Relaxed structures from a DFT study of interstitial As in BN (F-43m)

They can include metastable forms and reference structures, such as a clean host or a free molecule. Learned potentials proposed many of the starting structures, and made any amorphous part.

A periodic cell (AsB64N64, charge -1), relaxed in r2SCAN with forces of up to 0.18 eV/Å left:
129
Lattice="-7.2194 0 7.2194 0 7.2194 7.2194 -7.2194 7.2194 0" pbc="T T T"
B -3.558 5.288 1.826
B -0.13 1.954 2.001
B -5.078 6.958 2.063
N -2.713 2.705 2.708
N -4.509 4.466 2.737
N -6.327 6.318 2.704
N -8.175 8.135 2.758
B -1.835 1.802 3.637
B -3.614 3.602 3.614
B -5.415 5.406 3.619
B -1.799 5.409 3.616
B -7.231 7.229 3.624
B -7.21 10.846 3.64
B -3.556 7.198 3.736
B -5.399 8.997 3.699
N -4.52 2.734 4.476
N -2.706 4.508 4.515
N -6.338 4.558 4.466
N -8.139 6.327 4.504
N -9.939 8.128 4.5
N -6.347 8.117 4.548
N -8.13 9.927 4.522
N -4.51 6.287 4.555
B -5.429 3.695 5.331
B -3.604 1.823 5.36
B -10.833 5.423 5.422
B -7.244 5.437 5.4
B -3.614 5.411 5.422
B -9.063 7.212 5.43
B -5.427 7.211 5.432
B -7.245 9.015 5.434
B -3.604 9.024 5.427
B -9.031 10.825 5.419
B -5.411 10.82 5.423
B -7.21 12.603 5.397
N -6.36 2.867 6.156
N -11.74 8.208 6.159
N -8.148 4.539 6.298
N -4.52 4.547 6.289
N -9.95 6.307 6.297
N -6.338 6.322 6.319
N -2.713 6.315 6.318
N -8.147 8.12 6.321
N -4.518 8.12 6.323
N -9.935 9.938 6.304
N -6.331 9.918 6.323
N -8.13 11.719 6.315
B -5.352 2.1 6.923
B -0.13 7.021 7.07
B -7.244 3.668 7.184
B -3.604 3.665 7.203
B -9.059 5.436 7.206
B -5.429 5.428 7.21
B -1.836 5.387 7.223
B -7.247 7.222 7.223
B -3.617 7.216 7.218
B -9.052 9.016 7.229
B -5.428 9.021 7.224
B -1.822 9.027 7.217
B -7.245 10.809 7.229
B -3.604 10.818 7.22
B -5.4 12.542 7.248
B -11.032 7.316 7.338
As -13.646 8.274 7.966
N -11.739 10.08 8.035
N -8.159 2.75 8.125
N -9.89 4.469 8.124
N -6.343 4.535 8.11
N -8.142 6.32 8.12
N -4.525 6.323 8.118
N -9.907 8.123 8.121
N -6.334 8.122 8.121
N -2.713 8.122 8.12
N -8.146 9.921 8.123
N -4.519 9.92 8.123
N -9.939 11.743 8.115
N -6.348 11.692 8.125
N -8.175 13.483 8.107
N -11.67 5.981 8.18
N -12.045 7.918 8.318
B -11.034 8.903 8.928
B -9.029 3.617 9.022
B -5.418 3.647 9.004
B -7.24 5.425 9.02
B -3.622 5.417 9.022
B -9.049 7.222 9.024
B -5.431 7.222 9.022
B -1.824 7.218 9.026
B -7.248 9.022 9.023
B -3.618 9.025 9.028
B -9.062 10.815 9.033
B -5.427 10.812 9.034
B -7.231 12.62 9.015
N -8.118 4.51 9.933
N -9.912 6.293 9.95
N -6.331 6.321 9.921
N -8.142 8.123 9.923
N -4.525 8.125 9.92
N -9.948 9.947 9.936
N -6.339 9.924 9.92
N -11.743 11.745 9.922
N -8.139 11.739 9.916
N -9.94 13.541 9.921
N -13.526 9.966 9.988
N -11.665 8.064 10.252
B -5.42 5.418 10.826
B -7.24 7.225 10.819
B -3.622 7.222 10.827
B -9.059 9.039 10.809
B -5.429 9.035 10.817
B -10.832 10.822 10.821
B -7.243 10.845 10.809
B -9.039 12.636 10.828
N -8.118 6.309 11.731
N -6.343 8.132 11.707
N -8.148 9.944 11.704
N -13.535 11.727 11.734
N -9.943 11.738 11.725
N -11.744 13.539 11.716
N -9.891 8.119 11.775
N -11.73 9.934 11.762
B -9.029 7.222 12.627
B -5.419 7.24 12.596
B -7.244 9.061 12.577
B -9.041 10.844 12.621
N -8.159 8.118 13.492
N -9.926 9.925 13.537
N -11.731 11.699 13.527
N -13.526 13.472 13.494

A periodic cell (AsB64N64, charge +3), relaxed in r2SCAN with forces of up to 0.20 eV/Å left:
129
Lattice="-7.2194 0 7.2194 0 7.2194 7.2194 -7.2194 7.2194 0" pbc="T T T"
B -1.923 1.931 0.04
B -5.406 3.621 1.809
B -7.193 5.383 1.836
B -3.651 1.832 1.857
B -9.019 7.19 1.995
N -2.693 2.709 2.699
N -4.5 4.521 2.697
N -6.316 6.324 2.691
N -8.105 8.124 2.723
B -5.351 1.824 3.558
B -7.182 3.592 3.628
B -3.591 3.622 3.599
B -8.996 5.383 3.646
B -5.406 5.412 3.599
B -10.8 7.217 3.617
B -7.199 7.213 3.63
B -9.016 9.036 3.627
B -5.407 9.023 3.615
N -4.47 2.725 4.493
N -6.293 4.52 4.504
N -2.692 4.519 4.509
N -8.103 6.31 4.516
N -4.511 6.312 4.507
N -9.904 8.123 4.509
N -6.309 8.118 4.511
N -8.111 9.927 4.509
B -6.905 1.873 5.347
B -12.491 7.203 5.298
B -1.922 7.181 5.288
B -8.985 3.592 5.436
B -5.35 3.662 5.395
B -10.784 5.395 5.42
B -7.202 5.411 5.416
B -3.651 5.363 5.388
B -9.002 7.216 5.421
B -5.43 7.207 5.404
B -10.79 9.04 5.399
B -7.213 9.019 5.419
B -3.626 9.032 5.407
B -9.015 10.812 5.402
B -5.407 10.823 5.415
N -6.184 2.81 6.313
N -8.098 4.507 6.319
N -4.483 4.521 6.319
N -9.903 6.312 6.316
N -6.308 6.31 6.318
N -2.758 6.259 6.325
N -11.687 8.13 6.306
N -8.106 8.119 6.317
N -4.534 8.123 6.314
N -9.904 9.927 6.314
N -6.309 9.926 6.318
N -8.104 11.713 6.312
As -6.959 0.485 6.733
B -10.841 3.635 7.225
B -7.183 3.637 7.206
B -12.596 5.395 7.225
B -9.005 5.416 7.222
B -5.424 5.399 7.218
B -10.793 7.218 7.22
B -7.212 7.216 7.223
B -3.805 7.213 7.23
B -9.002 9.017 7.222
B -5.431 9.036 7.232
B -12.493 9.14 7.235
B -10.8 10.821 7.222
B -7.198 10.808 7.226
B -9.018 12.44 7.249
B -1.959 7.055 7.378
N -8.113 2.704 8.098
N -9.919 4.518 8.118
N -6.302 4.508 8.128
N -11.725 6.327 8.109
N -8.106 6.314 8.123
N -4.532 6.299 8.139
N -9.904 8.12 8.124
N -6.308 8.119 8.127
N -8.103 9.92 8.127
N -4.511 9.931 8.125
N -11.662 9.956 8.147
N -9.921 11.687 8.143
N -6.316 11.746 8.112
N -2.76 8.116 8.179
N -13.431 8.248 8.217
N -8.225 13.488 8.169
B -9.022 3.631 9.025
B -10.816 5.418 9.021
B -7.209 5.415 9.024
B -12.596 7.213 9.044
B -9.005 7.216 9.022
B -5.424 7.221 9.04
B -10.784 9.018 9.043
B -7.202 9.023 9.028
B -12.613 10.838 9.037
B -10.822 12.612 9.045
B -7.215 1.85 9.063
B -8.995 10.792 9.056
N -8.114 4.514 9.923
N -9.919 6.319 9.918
N -6.302 6.308 9.928
N -11.72 8.121 9.925
N -8.098 8.117 9.93
N -4.484 8.119 9.916
N -13.529 9.941 9.936
N -6.293 9.933 9.918
N -11.709 11.722 9.934
N -8.099 11.709 9.947
N -9.889 9.91 9.955
N -9.922 13.514 9.967
B -9.022 5.414 10.809
B -10.841 7.213 10.804
B -7.182 7.233 10.802
B -8.984 9.003 10.846
B -14.431 10.83 10.827
B -10.801 10.814 10.844
B -12.612 12.621 10.819
N -6.185 8.123 11.627
N -8.113 6.338 11.733
N -9.963 8.114 11.697
N -11.727 9.923 11.732
N -13.529 11.72 11.715
N -9.889 11.701 11.745
N -11.662 13.508 11.699
N -8.059 9.863 11.794
B -7.214 5.375 12.588
N -13.428 13.439 13.407
N -9.964 9.958 13.543
N -11.72 11.73 13.534
N -8.636 7.974 13.683

A periodic cell (AsB64N64, charge +5), relaxed in r2SCAN with forces of up to 0.14 eV/Å left:
129
Lattice="-7.2194 0 7.2194 0 7.2194 7.2194 -7.2194 7.2194 0" pbc="T T T"
B -5.39 3.598 1.827
B -3.671 1.866 1.868
B -7.109 5.296 1.923
B -9.046 7.248 1.987
N -2.701 2.706 2.706
N -4.498 4.509 2.71
N -6.302 6.317 2.705
N -8.104 8.133 2.724
B -5.391 1.822 3.601
B -7.189 3.609 3.611
B -3.605 3.609 3.612
B -9 5.41 3.636
B -5.391 5.395 3.623
B -10.814 7.228 3.623
B -7.202 7.217 3.642
B -9.026 9.041 3.64
N -4.499 2.708 4.51
N -6.301 4.51 4.511
N -2.7 4.513 4.513
N -8.105 6.317 4.512
N -4.503 6.314 4.511
N -9.913 8.124 4.513
N -6.306 8.12 4.509
N -8.112 9.927 4.51
B -7.115 1.919 5.3
B -12.53 7.234 5.34
B -9.001 3.636 5.41
B -5.391 3.619 5.399
B -10.789 5.413 5.413
B -7.209 5.417 5.419
B -3.67 5.353 5.355
B -9.007 7.221 5.424
B -5.436 7.21 5.403
B -10.801 9.031 5.408
B -7.215 9.018 5.42
B -9.025 10.798 5.399
N -6.304 2.704 6.317
N -8.106 4.513 6.316
N -4.503 4.512 6.314
N -9.909 6.316 6.316
N -6.312 6.314 6.313
N -2.698 6.319 6.318
N -11.71 8.121 6.315
N -8.109 8.121 6.315
N -4.531 8.131 6.306
N -9.912 9.923 6.313
N -6.306 9.927 6.316
N -8.102 11.713 6.304
B -9.049 1.988 7.248
B -10.815 3.623 7.231
B -7.203 3.641 7.218
B -12.53 5.337 7.238
B -9.007 5.423 7.223
B -5.435 5.403 7.211
As -14.238 7.218 7.215
B -10.788 7.218 7.22
B -7.217 7.219 7.22
B -3.834 7.224 7.221
B -1.993 7.22 7.217
B -9.006 9.014 7.217
B -5.436 9.036 7.229
B -12.533 9.098 7.204
B -10.814 10.815 7.211
B -7.201 10.796 7.222
B -9.043 12.451 7.192
N -8.105 2.725 8.132
N -9.913 4.513 8.124
N -6.306 4.51 8.119
N -11.709 6.314 8.122
N -8.109 6.316 8.12
N -4.531 6.309 8.128
N -9.908 8.12 8.12
N -6.312 8.124 8.123
N -2.701 8.121 8.12
N -11.693 9.947 8.12
N -8.105 9.924 8.12
N -4.503 9.927 8.123
N -9.918 11.712 8.12
N -6.302 11.732 8.12
N -8.249 13.536 8.124
N -13.389 8.251 8.254
B -9.025 3.639 9.043
B -10.801 5.405 9.034
B -7.214 5.419 9.019
B -9.006 7.216 9.016
B -5.436 7.228 9.037
B -10.791 9.023 9.024
B -7.208 9.02 9.022
B -12.614 10.843 9.025
B -9 10.802 9.028
B -10.825 12.626 9.031
B -12.532 7.2 9.1
B -14.435 9.095 9.096
N -8.113 4.511 9.926
N -9.912 6.313 9.924
N -6.306 6.317 9.926
N -11.693 8.121 9.946
N -8.106 8.12 9.924
N -4.503 8.124 9.926
N -13.518 9.943 9.942
N -9.903 9.927 9.925
N -6.301 9.926 9.927
N -11.71 11.734 9.92
N -8.101 11.727 9.929
N -9.919 13.536 9.943
B -9.024 5.397 10.801
B -10.815 7.209 10.816
B -7.202 7.22 10.798
B -12.615 9.025 10.844
B -9.002 9.028 10.802
B -14.429 10.828 10.829
B -10.807 10.828 10.828
B -12.613 12.631 10.812
N -8.102 6.305 11.713
N -9.92 8.121 11.71
N -6.304 8.119 11.733
N -11.711 9.922 11.732
N -8.102 9.93 11.726
N -13.517 11.712 11.711
N -9.903 11.73 11.728
N -11.692 13.535 11.707
B -9.046 7.192 12.451
B -10.826 9.032 12.626
B -12.614 10.812 12.631
B -14.432 12.56 12.562
N -13.383 13.398 13.402
N -8.249 8.127 13.533
N -9.922 9.945 13.534
N -11.692 11.708 13.533

A periodic cell (AsB64N64, charge -2, net moment 1 μB), relaxed in r2SCAN with forces of up to 0.25 eV/Å left:
129
Lattice="-7.2194 0 7.2194 0 7.2194 7.2194 -7.2194 7.2194 0" pbc="T T T"
B -3.608 5.329 1.795
B -0.119 1.947 2.001
B -5.034 6.869 2.166
N -2.714 2.706 2.704
N -4.515 4.458 2.713
N -6.363 6.317 2.704
N -8.179 8.141 2.76
B -1.841 1.805 3.637
B -3.623 3.606 3.601
B -0.006 3.64 3.635
B -5.381 5.452 3.572
B -7.233 7.228 3.621
B -3.601 7.231 3.701
B -5.411 9.048 3.732
N -4.52 2.728 4.479
N -2.718 4.517 4.506
N -6.325 4.556 4.467
N -8.131 6.326 4.502
N -9.942 8.124 4.502
N -8.142 9.933 4.521
N -4.513 6.31 4.564
N -6.356 8.128 4.556
B -5.428 3.691 5.335
B -3.61 1.811 5.373
B -1.826 3.609 5.415
B -10.822 5.416 5.417
B -7.23 5.431 5.395
B -3.623 5.424 5.421
B -0.008 5.388 5.384
B -9.057 7.201 5.429
B -5.426 7.218 5.432
B -7.253 9.017 5.436
B -5.412 10.825 5.417
N -6.346 2.846 6.178
N -11.745 8.184 6.182
N -8.13 4.528 6.299
N -4.52 4.543 6.295
N -9.922 6.288 6.276
N -6.335 6.324 6.319
N -2.714 6.319 6.317
N -8.15 8.119 6.323
N -4.519 8.129 6.322
N -9.943 9.934 6.308
N -6.339 9.92 6.32
N -8.143 11.719 6.308
B -5.349 2.074 6.949
B -0.121 7.019 7.074
B -7.235 3.656 7.19
B -3.609 3.652 7.215
B -9.051 5.429 7.197
B -5.427 5.429 7.209
B -1.841 5.387 7.218
B -7.247 7.221 7.221
B -3.619 7.221 7.214
B -9.057 9.01 7.235
B -5.429 9.026 7.218
B -1.81 9.024 7.221
B -7.254 10.806 7.226
B -5.413 12.51 7.194
B -11.059 7.277 7.359
N -11.684 5.928 8.031
As -13.584 8.212 8.028
N -8.146 2.741 8.127
N -9.888 4.47 8.113
N -6.339 4.536 8.112
N -8.137 6.319 8.115
N -4.523 6.325 8.119
N -9.897 8.119 8.125
N -6.334 8.124 8.119
N -2.712 8.122 8.12
N -8.15 9.92 8.123
N -4.519 9.92 8.114
N -11.743 10.058 8.058
N -9.941 11.74 8.118
N -6.358 11.685 8.113
N -8.18 13.481 8.1
N -11.977 7.846 8.392
B -9.033 3.622 9.014
B -5.424 3.646 9.015
B -7.244 5.427 9.016
B -3.621 5.416 9.023
B -9.047 7.225 9.022
B -5.432 7.225 9.02
B -1.821 7.219 9.024
B -11.059 8.883 8.962
B -7.248 9.025 9.025
B -3.618 9.03 9.022
B -9.056 10.815 9.045
B -5.427 10.814 9.025
B -7.233 12.623 9.015
N -8.131 4.519 9.928
N -9.921 6.317 9.928
N -6.331 6.323 9.919
N -8.137 8.129 9.924
N -4.523 8.125 9.916
N -6.335 9.924 9.918
N -11.742 11.747 9.924
N -8.13 11.741 9.916
N -9.938 13.542 9.919
N -13.545 9.987 9.994
N -9.922 9.967 9.955
N -11.68 8.206 10.311
B -9.038 5.427 10.817
B -5.423 5.418 10.825
B -7.244 7.228 10.816
B -3.621 7.221 10.828
B -9.05 9.05 10.816
B -5.428 9.036 10.815
B -10.821 10.827 10.828
B -7.23 10.849 10.813
B -9.027 12.637 10.826
N -8.131 6.314 11.722
N -6.339 8.13 11.706
N -8.13 9.944 11.715
N -13.548 11.733 11.728
N -9.931 11.741 11.722
N -11.742 13.537 11.714
N -9.886 8.131 11.776
N -11.734 9.967 11.782
B -9.031 7.23 12.624
B -5.424 7.228 12.597
B -10.82 9.035 12.645
B -7.234 9.056 12.588
B -9.029 10.842 12.622
N -8.145 8.118 13.501
N -9.915 9.923 13.539
N -11.735 11.677 13.492
N -13.545 13.465 13.47
B -10.821 10.82 14.429

A periodic cell (AsB64N64, net moment 1 μB), relaxed in r2SCAN with forces of up to 0.15 eV/Å left:
129
Lattice="-7.2194 0 7.2194 0 7.2194 7.2194 -7.2194 7.2194 0" pbc="T T T"
B -3.617 1.806 1.811
B -1.794 3.6 1.809
B -3.54 5.255 1.879
B -0.086 1.93 2.007
B -5.106 6.917 2.054
N -2.703 2.701 2.709
N -6.347 6.308 2.72
N -4.507 4.431 2.787
N -8.158 8.131 2.751
B -3.621 0.012 3.609
B -1.821 1.807 3.626
B -3.609 3.594 3.628
B -9.049 5.426 3.622
B -5.42 5.39 3.632
B -7.235 7.223 3.628
B -7.214 10.858 3.644
B -3.58 7.22 3.666
B -5.408 9.019 3.658
N -4.517 2.743 4.475
N -2.704 4.517 4.512
N -6.347 4.551 4.489
N -8.153 6.332 4.524
N -4.518 6.313 4.526
N -9.928 8.142 4.492
N -6.33 8.121 4.525
N -8.125 9.935 4.518
B -3.583 1.879 5.321
B -5.43 3.686 5.349
B -5.418 0.033 5.385
B -1.803 3.626 5.414
B -10.867 5.437 5.443
B -7.25 5.438 5.416
B -3.614 5.42 5.414
B -9.061 7.238 5.431
B -5.426 7.22 5.424
B -1.835 7.222 5.387
B -7.233 9.026 5.422
B -3.615 9.027 5.425
B -5.42 10.821 5.423
B -7.215 12.614 5.4
N -11.695 8.29 6.125
N -6.348 2.848 6.197
N -8.16 4.547 6.316
N -4.522 4.541 6.301
N -6.336 6.327 6.318
N -2.725 6.319 6.31
N -8.139 8.131 6.318
N -4.522 8.124 6.321
N -6.332 9.919 6.32
N -9.92 9.963 6.297
N -8.133 11.728 6.312
N -10.007 6.363 6.354
B -5.306 2.078 6.96
B -0.175 7.042 7.051
B -7.238 3.66 7.199
B -3.598 3.652 7.212
B -9.069 5.443 7.239
B -5.427 5.431 7.215
B -1.843 5.391 7.216
B -7.24 7.229 7.222
B -3.622 7.221 7.218
B -10.892 7.492 7.157
B -5.429 9.024 7.225
B -1.823 9.018 7.213
B -9.022 9.055 7.219
B -7.257 10.806 7.226
B -3.61 10.814 7.23
B -5.441 12.5 7.267
N -12.065 7.423 7.995
As -13.589 8.208 7.967
N -8.124 2.716 8.124
N -9.884 4.46 8.135
N -6.332 4.53 8.117
N -8.143 6.329 8.122
N -4.526 6.327 8.121
N -6.335 8.126 8.124
N -2.715 8.123 8.12
N -9.9 8.19 8.116
N -8.145 9.931 8.124
N -4.523 9.921 8.13
N -11.711 10.003 8.097
N -9.945 11.742 8.119
N -6.392 11.66 8.13
N -8.19 13.484 8.106
N -11.801 5.779 8.341
B -5.419 3.641 9.025
B -7.234 5.427 9.026
B -3.624 5.426 9.027
B -9.044 7.228 9.015
B -5.43 7.228 9.026
B -1.826 7.218 9.023
B -10.832 9.041 9.032
B -7.244 9.026 9.028
B -9.047 10.838 9.028
B -5.435 10.801 9.049
B -7.251 12.611 9.015
N -8.118 4.514 9.931
N -9.918 6.306 9.936
N -6.331 6.327 9.925
N -8.146 8.128 9.925
N -4.526 8.129 9.925
N -9.947 9.949 9.935
N -6.346 9.92 9.933
N -11.743 11.75 9.931
N -8.152 11.74 9.931
N -9.943 13.546 9.928
N -13.529 9.979 9.994
N -11.679 8.114 10.053
B -9.018 5.415 10.834
B -5.427 5.427 10.834
B -7.24 7.227 10.825
B -9.045 9.036 10.827
B -5.429 9.037 10.823
B -10.846 10.845 10.843
B -7.247 10.844 10.822
N -8.127 6.315 11.724
N -9.926 8.125 11.741
N -6.342 8.137 11.719
N -11.735 9.932 11.749
N -8.153 9.948 11.717
N -13.538 11.735 11.736
N -9.953 11.753 11.746
N -11.748 13.552 11.728
B -7.248 9.055 12.592
B -9.049 10.848 12.638
N -8.187 8.118 13.47
N -9.933 9.925 13.54
N -11.743 11.697 13.537
N -13.539 13.478 13.502

A periodic cell (AsB64N64, charge +2, net moment 1 μB), relaxed in r2SCAN with forces of up to 0.20 eV/Å left:
129
Lattice="-7.2194 0 7.2194 0 7.2194 7.2194 -7.2194 7.2194 0" pbc="T T T"
B -3.63 3.633 0.002
B -3.618 1.82 1.845
B -5.408 3.613 1.802
B -7.209 5.396 1.819
B -9.048 7.15 2.045
N -2.685 2.704 2.695
N -4.503 4.512 2.69
N -6.316 6.326 2.686
N -8.104 8.11 2.737
B -5.358 1.817 3.558
B -7.191 3.591 3.621
B -3.59 3.614 3.593
B -5.411 5.41 3.591
B -10.815 7.213 3.627
B -7.193 7.208 3.634
B -3.629 7.208 3.582
B -9.013 9.034 3.629
B -5.408 9.022 3.618
B -9.002 5.374 3.651
N -4.475 2.717 4.488
N -6.298 4.515 4.497
N -2.7 4.501 4.49
N -8.104 6.306 4.518
N -4.525 6.302 4.489
N -9.906 8.12 4.511
N -6.307 8.116 4.514
N -8.111 9.925 4.511
B -1.994 7.12 5.313
B -12.513 7.202 5.314
B -6.927 1.88 5.358
B -8.993 3.595 5.428
B -5.353 3.661 5.393
B -10.794 5.396 5.423
B -7.2 5.409 5.414
B -3.647 5.366 5.386
B -0.019 5.38 5.378
B -9.003 7.215 5.422
B -5.417 7.203 5.406
B -10.792 9.04 5.4
B -7.21 9.019 5.42
B -3.64 9.015 5.396
B -9.019 10.82 5.403
B -5.416 10.823 5.416
N -6.187 2.814 6.313
N -8.101 4.507 6.316
N -4.495 4.51 6.309
N -2.802 6.217 6.284
N -9.906 6.31 6.316
N -6.307 6.307 6.316
N -11.685 8.132 6.309
N -8.107 8.117 6.317
N -4.518 8.108 6.314
N -9.907 9.927 6.313
N -6.31 9.924 6.319
N -8.124 11.723 6.313
As -6.948 0.525 6.778
B -7.178 3.64 7.203
B -12.609 5.399 7.227
B -9.005 5.413 7.221
B -5.411 5.401 7.216
B -10.795 7.218 7.221
B -7.208 7.213 7.221
B -3.687 7.158 7.194
B -9.005 9.02 7.221
B -5.415 9.017 7.224
B -12.475 9.146 7.249
B -10.803 10.831 7.222
B -7.215 10.821 7.219
B -9.098 12.53 7.208
B -1.435 7.439 7.639
N -8.107 2.701 8.079
N -9.919 4.512 8.113
N -6.301 4.509 8.128
N -11.721 6.324 8.111
N -8.107 6.311 8.121
N -4.52 6.294 8.132
N -9.905 8.12 8.124
N -6.306 8.114 8.123
N -8.108 9.922 8.123
N -4.503 9.921 8.121
N -9.94 11.691 8.136
N -6.318 11.741 8.111
N -2.747 8.085 8.164
N -11.654 9.967 8.151
N -8.281 13.403 8.201
N -13.35 8.275 8.253
B -9.018 3.622 9.017
B -10.817 5.412 9.018
B -7.208 5.412 9.023
B -9.008 7.212 9.022
B -5.411 7.213 9.025
B -10.783 9.022 9.047
B -7.206 9.019 9.023
B -12.614 10.84 9.04
B -9.008 10.805 9.042
B -10.836 12.604 9.035
B -12.579 7.22 9.053
B -14.418 9.06 9.06
N -8.114 4.507 9.915
N -9.922 6.311 9.912
N -6.304 6.308 9.928
N -11.712 8.122 9.932
N -8.104 8.113 9.928
N -4.481 8.115 9.913
N -13.533 9.943 9.942
N -6.297 9.927 9.914
N -11.719 11.72 9.94
N -8.105 11.707 9.947
N -9.893 9.914 9.954
N -9.948 13.496 9.992
B -9.025 5.403 10.807
B -7.201 7.223 10.81
B -8.998 8.991 10.848
B -14.434 10.83 10.83
B -10.81 10.812 10.844
B -12.623 12.621 10.824
N -6.206 8.121 11.641
N -8.131 6.321 11.725
N -9.984 8.101 11.68
N -11.737 9.924 11.731
N -13.537 11.723 11.722
N -9.898 11.702 11.748
N -11.679 13.511 11.711
N -8.068 9.866 11.789
N -13.449 13.453 13.425
N -9.982 9.967 13.525
N -11.729 11.734 13.535
N -8.686 7.99 13.555
B -9.146 9.157 14.417

A periodic cell (AsB64N64, charge +4, net moment 1 μB), relaxed in r2SCAN with forces of up to 0.20 eV/Å left:
129
Lattice="-7.2194 0 7.2194 0 7.2194 7.2194 -7.2194 7.2194 0" pbc="T T T"
As -6.925 7.048 0.169
B -5.391 3.598 1.82
B -3.663 1.861 1.856
B -7.099 5.299 1.919
B -9.079 7.227 1.98
N -2.702 2.709 2.703
N -4.5 4.514 2.705
N -6.302 6.325 2.711
N -8.109 8.124 2.71
B -5.398 1.82 3.604
B -7.191 3.602 3.618
B -3.606 3.611 3.61
B -9.005 5.41 3.635
B -5.391 5.401 3.622
B -10.821 7.226 3.626
B -7.207 7.22 3.635
B -9.025 9.038 3.631
N -4.501 2.711 4.507
N -6.303 4.513 4.509
N -2.701 4.515 4.509
N -8.108 6.319 4.511
N -4.502 6.317 4.509
N -9.914 8.127 4.511
N -6.308 8.124 4.506
N -8.115 9.929 4.508
B -5.328 0.009 5.333
B -7.135 1.872 5.348
B -8.998 3.628 5.411
B -5.398 3.617 5.401
B -10.789 5.413 5.408
B -7.209 5.419 5.416
B -3.662 5.365 5.359
B -9.009 7.224 5.42
B -5.433 7.214 5.402
B -10.808 9.031 5.408
B -7.216 9.022 5.416
B -9.024 10.807 5.401
N -6.303 2.711 6.314
N -8.106 4.516 6.314
N -4.504 4.514 6.31
N -9.908 6.319 6.311
N -6.312 6.318 6.311
N -2.711 6.326 6.308
N -11.715 8.125 6.312
N -8.11 8.124 6.312
N -4.53 8.132 6.305
N -9.914 9.926 6.31
N -6.308 9.93 6.312
N -8.109 11.726 6.312
B -5.329 1.887 7.209
B -9.023 1.961 7.24
B -10.808 3.617 7.226
B -7.201 3.639 7.216
B -12.535 5.346 7.206
B -9.008 5.424 7.219
B -5.431 5.406 7.209
B -10.793 7.225 7.213
B -7.217 7.222 7.217
B -3.806 7.227 7.217
B -1.942 7.214 7.22
B -9.009 9.018 7.215
B -5.434 9.037 7.225
B -10.82 10.813 7.214
B -7.206 10.803 7.219
B -9.078 12.458 7.213
N -8.106 2.732 8.131
N -9.913 4.516 8.121
N -6.305 4.514 8.118
N -11.704 6.323 8.113
N -8.109 6.319 8.118
N -4.528 6.313 8.125
N -9.908 8.125 8.117
N -6.312 8.126 8.119
N -2.712 8.129 8.112
N -8.107 9.925 8.118
N -4.503 9.929 8.12
N -11.689 9.954 8.121
N -9.943 11.693 8.123
N -6.302 11.725 8.111
N -8.409 13.51 8.148
N -13.376 8.333 8.25
B -9.023 3.638 9.036
B -10.804 5.412 9.027
B -7.214 5.42 9.018
B -9.008 7.22 9.014
B -5.431 7.23 9.033
B -10.789 9.03 9.025
B -7.209 9.023 9.02
B -12.615 10.844 9.027
B -9.005 10.803 9.028
B -10.834 12.623 9.035
B -7.206 1.883 9.082
B -12.536 7.232 9.092
N -8.114 4.513 9.924
N -9.913 6.316 9.921
N -6.305 6.318 9.923
N -8.105 8.123 9.921
N -4.505 8.127 9.924
N -9.899 9.927 9.93
N -6.303 9.928 9.925
N -13.519 9.951 9.949
N -11.714 11.732 9.923
N -8.1 11.727 9.928
N -11.684 8.128 9.952
N -9.944 13.533 9.962
B -9.022 5.403 10.801
B -10.808 7.214 10.821
B -7.2 7.223 10.8
B -12.613 9.029 10.844
B -8.998 9.027 10.81
B -14.428 10.829 10.828
B -10.806 10.827 10.83
B -12.614 12.63 10.813
N -8.104 6.306 11.706
N -9.908 8.121 11.72
N -6.303 8.122 11.727
N -11.706 9.921 11.734
N -8.098 9.92 11.736
N -13.519 11.706 11.704
N -9.899 11.726 11.728
N -11.689 13.534 11.701
B -9.021 7.199 12.476
B -7.203 5.355 12.555
B -10.818 9.029 12.629
B -12.613 10.812 12.627
N -13.373 13.402 13.324
N -9.909 9.936 13.534
N -11.684 11.703 13.527
N -8.179 8.085 13.576
